Relaxed structures: NiSn

A uniaxial stress strained NiSn along [0001]. Positive strain is tensile. The atoms and the rest of the lattice relaxed, so that the only stress is the imposed one.

NiSn (P63/mmc), relaxed in OFR2 (VASP):
{"group": "P6_3/mmc", "cell": {"a": 3.931, "c": 5.02}, "sites": [["Ni", "2a", 0, 0, 0], ["Sn", "2c", "1/3", "2/3", 0.25]]}

NiSn (P63/mmc), relaxed in HSEsol (our DFT code):
{"group": "P6_3/mmc", "cell": {"a": 3.88, "c": 5.024}, "sites": [["Ni", "2a", 0, 0, 0], ["Sn", "2c", "1/3", "2/3", 0.25]]}

NiSn (P63/mmc), relaxed in WC (SIESTA):
{"group": "P6_3/mmc", "cell": {"a": 3.939, "c": 4.996}, "sites": [["Ni", "2a", 0, 0, 0], ["Sn", "2c", "1/3", "2/3", 0.25]]}

NiSn (P63/mmc), -1.5% uniaxial strain along [0001], relaxed in r2SCAN (our DFT code):
{"group": "P6_3/mmc", "cell": {"a": 3.965, "c": 4.967}, "sites": [["Ni", "2a", 0, 0, 0], ["Sn", "2c", "1/3", "2/3", 0.25]]}

NiSn (P63/mmc), -1.5% uniaxial strain along [0001], relaxed in PBEsol (our DFT code):
{"group": "P6_3/mmc", "cell": {"a": 3.949, "c": 4.939}, "sites": [["Ni", "2a", 0, 0, 0], ["Sn", "2c", "1/3", "2/3", 0.25]]}

NiSn (P63/mmc), -1.5% uniaxial strain along [0001], relaxed in LDA (VASP):
{"group": "P6_3/mmc", "cell": {"a": 3.911, "c": 4.909}, "sites": [["Ni", "2a", 0, 0, 0], ["Sn", "2c", "1/3", "2/3", 0.25]]}

NiSn (P63/mmc), -1.5% uniaxial strain along [0001], relaxed in OFR2 (VASP):
{"group": "P6_3/mmc", "cell": {"a": 3.95, "c": 4.944}, "sites": [["Ni", "2a", 0, 0, 0], ["Sn", "2c", "1/3", "2/3", 0.25]]}

NiSn (P63/mmc), -1.5% uniaxial strain along [0001], relaxed in HSEsol (our DFT code):
{"group": "P6_3/mmc", "cell": {"a": 3.898, "c": 4.949}, "sites": [["Ni", "2a", 0, 0, 0], ["Sn", "2c", "1/3", "2/3", 0.25]]}

NiSn (P63/mmc), -1.5% uniaxial strain along [0001], relaxed in HSE06 (our DFT code):
{"group": "P6_3/mmc", "cell": {"a": 3.938, "c": 5.001}, "sites": [["Ni", "2a", 0, 0, 0], ["Sn", "2c", "1/3", "2/3", 0.25]]}

NiSn (P63/mmc), -1.5% uniaxial strain along [0001], relaxed in WC (SIESTA):
{"group": "P6_3/mmc", "cell": {"a": 3.96, "c": 4.919}, "sites": [["Ni", "2a", 0, 0, 0], ["Sn", "2c", "1/3", "2/3", 0.25]]}

NiSn (P63/mmc), -0.75% uniaxial strain along [0001], relaxed in r2SCAN (our DFT code):
{"group": "P6_3/mmc", "cell": {"a": 3.956, "c": 5.005}, "sites": [["Ni", "2a", 0, 0, 0], ["Sn", "2c", "1/3", "2/3", 0.25]]}

NiSn (P63/mmc), -0.75% uniaxial strain along [0001], relaxed in PBEsol (our DFT code):
{"group": "P6_3/mmc", "cell": {"a": 3.939, "c": 4.976}, "sites": [["Ni", "2a", 0, 0, 0], ["Sn", "2c", "1/3", "2/3", 0.25]]}

NiSn (P63/mmc), -0.75% uniaxial strain along [0001], relaxed in LDA (VASP):
{"group": "P6_3/mmc", "cell": {"a": 3.901, "c": 4.946}, "sites": [["Ni", "2a", 0, 0, 0], ["Sn", "2c", "1/3", "2/3", 0.25]]}

NiSn (P63/mmc), -0.75% uniaxial strain along [0001], relaxed in OFR2 (VASP):
{"group": "P6_3/mmc", "cell": {"a": 3.94, "c": 4.982}, "sites": [["Ni", "2a", 0, 0, 0], ["Sn", "2c", "1/3", "2/3", 0.25]]}

NiSn (P63/mmc), -0.75% uniaxial strain along [0001], relaxed in HSEsol (our DFT code):
{"group": "P6_3/mmc", "cell": {"a": 3.889, "c": 4.986}, "sites": [["Ni", "2a", 0, 0, 0], ["Sn", "2c", "1/3", "2/3", 0.25]]}

NiSn (P63/mmc), -0.75% uniaxial strain along [0001], relaxed in HSE06 (our DFT code):
{"group": "P6_3/mmc", "cell": {"a": 3.928, "c": 5.039}, "sites": [["Ni", "2a", 0, 0, 0], ["Sn", "2c", "1/3", "2/3", 0.25]]}

NiSn (P63/mmc), -0.75% uniaxial strain along [0001], relaxed in WC (SIESTA):
{"group": "P6_3/mmc", "cell": {"a": 3.951, "c": 4.956}, "sites": [["Ni", "2a", 0, 0, 0], ["Sn", "2c", "1/3", "2/3", 0.25]]}

NiSn (P63/mmc), +0.75% uniaxial strain along [0001], relaxed in r2SCAN (our DFT code):
{"group": "P6_3/mmc", "cell": {"a": 3.936, "c": 5.081}, "sites": [["Ni", "2a", 0, 0, 0], ["Sn", "2c", "1/3", "2/3", 0.25]]}

NiSn (P63/mmc), +0.75% uniaxial strain along [0001], relaxed in PBEsol (our DFT code):
{"group": "P6_3/mmc", "cell": {"a": 3.919, "c": 5.052}, "sites": [["Ni", "2a", 0, 0, 0], ["Sn", "2c", "1/3", "2/3", 0.25]]}

NiSn (P63/mmc), +0.75% uniaxial strain along [0001], relaxed in LDA (VASP):
{"group": "P6_3/mmc", "cell": {"a": 3.881, "c": 5.021}, "sites": [["Ni", "2a", 0, 0, 0], ["Sn", "2c", "1/3", "2/3", 0.25]]}

NiSn (P63/mmc), +0.75% uniaxial strain along [0001], relaxed in OFR2 (VASP):
{"group": "P6_3/mmc", "cell": {"a": 3.921, "c": 5.057}, "sites": [["Ni", "2a", 0, 0, 0], ["Sn", "2c", "1/3", "2/3", 0.25]]}

NiSn (P63/mmc), +0.75% uniaxial strain along [0001], relaxed in HSEsol (our DFT code):
{"group": "P6_3/mmc", "cell": {"a": 3.87, "c": 5.062}, "sites": [["Ni", "2a", 0, 0, 0], ["Sn", "2c", "1/3", "2/3", 0.25]]}

NiSn (P63/mmc), +0.75% uniaxial strain along [0001], relaxed in HSE06 (our DFT code):
{"group": "P6_3/mmc", "cell": {"a": 3.91, "c": 5.115}, "sites": [["Ni", "2a", 0, 0, 0], ["Sn", "2c", "1/3", "2/3", 0.25]]}

NiSn (P63/mmc), +0.75% uniaxial strain along [0001], relaxed in WC (SIESTA):
{"group": "P6_3/mmc", "cell": {"a": 3.929, "c": 5.031}, "sites": [["Ni", "2a", 0, 0, 0], ["Sn", "2c", "1/3", "2/3", 0.25]]}

NiSn (P63/mmc), +1.5% uniaxial strain along [0001], relaxed in r2SCAN (our DFT code):
{"group": "P6_3/mmc", "cell": {"a": 3.927, "c": 5.119}, "sites": [["Ni", "2a", 0, 0, 0], ["Sn", "2c", "1/3", "2/3", 0.25]]}

NiSn (P63/mmc), +1.5% uniaxial strain along [0001], relaxed in PBEsol (our DFT code):
{"group": "P6_3/mmc", "cell": {"a": 3.91, "c": 5.089}, "sites": [["Ni", "2a", 0, 0, 0], ["Sn", "2c", "1/3", "2/3", 0.25]]}

NiSn (P63/mmc), +1.5% uniaxial strain along [0001], relaxed in LDA (VASP):
{"group": "P6_3/mmc", "cell": {"a": 3.871, "c": 5.058}, "sites": [["Ni", "2a", 0, 0, 0], ["Sn", "2c", "1/3", "2/3", 0.25]]}

NiSn (P63/mmc), +1.5% uniaxial strain along [0001], relaxed in OFR2 (VASP):
{"group": "P6_3/mmc", "cell": {"a": 3.912, "c": 5.095}, "sites": [["Ni", "2a", 0, 0, 0], ["Sn", "2c", "1/3", "2/3", 0.25]]}

NiSn (P63/mmc), +1.5% uniaxial strain along [0001], relaxed in HSEsol (our DFT code):
{"group": "P6_3/mmc", "cell": {"a": 3.861, "c": 5.1}, "sites": [["Ni", "2a", 0, 0, 0], ["Sn", "2c", "1/3", "2/3", 0.25]]}

NiSn (P63/mmc), +1.5% uniaxial strain along [0001], relaxed in HSE06 (our DFT code):
{"group": "P6_3/mmc", "cell": {"a": 3.9, "c": 5.153}, "sites": [["Ni", "2a", 0, 0, 0], ["Sn", "2c", "1/3", "2/3", 0.25]]}

NiSn (P63/mmc), +1.5% uniaxial strain along [0001], relaxed in WC (SIESTA):
{"group": "P6_3/mmc", "cell": {"a": 3.918, "c": 5.068}, "sites": [["Ni", "2a", 0, 0, 0], ["Sn", "2c", "1/3", "2/3", 0.25]]}

NiSn (P63/mmc), +1.5% uniaxial strain along [0001], other dimensions held, relaxed in r2SCAN (our DFT code):
{"group": "P6_3/mmc", "cell": {"a": 3.946, "c": 5.119}, "sites": [["Ni", "2a", 0, 0, 0], ["Sn", "2c", "1/3", "2/3", 0.25]]}

NiSn (P63/mmc), +1.5% uniaxial strain along [0001], other dimensions held, relaxed in PBEsol (our DFT code):
{"group": "P6_3/mmc", "cell": {"a": 3.929, "c": 5.089}, "sites": [["Ni", "2a", 0, 0, 0], ["Sn", "2c", "1/3", "2/3", 0.25]]}

NiSn (P63/mmc), +1.5% uniaxial strain along [0001], other dimensions held, relaxed in LDA (VASP):
{"group": "P6_3/mmc", "cell": {"a": 3.891, "c": 5.058}, "sites": [["Ni", "2a", 0, 0, 0], ["Sn", "2c", "1/3", "2/3", 0.25]]}

NiSn (P63/mmc), +1.5% uniaxial strain along [0001], other dimensions held, relaxed in OFR2 (VASP):
{"group": "P6_3/mmc", "cell": {"a": 3.931, "c": 5.095}, "sites": [["Ni", "2a", 0, 0, 0], ["Sn", "2c", "1/3", "2/3", 0.25]]}

NiSn (P63/mmc), +1.5% uniaxial strain along [0001], other dimensions held, relaxed in HSEsol (our DFT code):
{"group": "P6_3/mmc", "cell": {"a": 3.88, "c": 5.1}, "sites": [["Ni", "2a", 0, 0, 0], ["Sn", "2c", "1/3", "2/3", 0.25]]}

NiSn (P63/mmc), +1.5% uniaxial strain along [0001], other dimensions held, relaxed in HSE06 (our DFT code):
{"group": "P6_3/mmc", "cell": {"a": 3.919, "c": 5.153}, "sites": [["Ni", "2a", 0, 0, 0], ["Sn", "2c", "1/3", "2/3", 0.25]]}

NiSn (P63/mmc), +1.5% uniaxial strain along [0001], other dimensions held, relaxed in WC (SIESTA):
{"group": "P6_3/mmc", "cell": {"a": 3.94, "c": 5.068}, "sites": [["Ni", "2a", 0, 0, 0], ["Sn", "2c", "1/3", "2/3", 0.25]]}
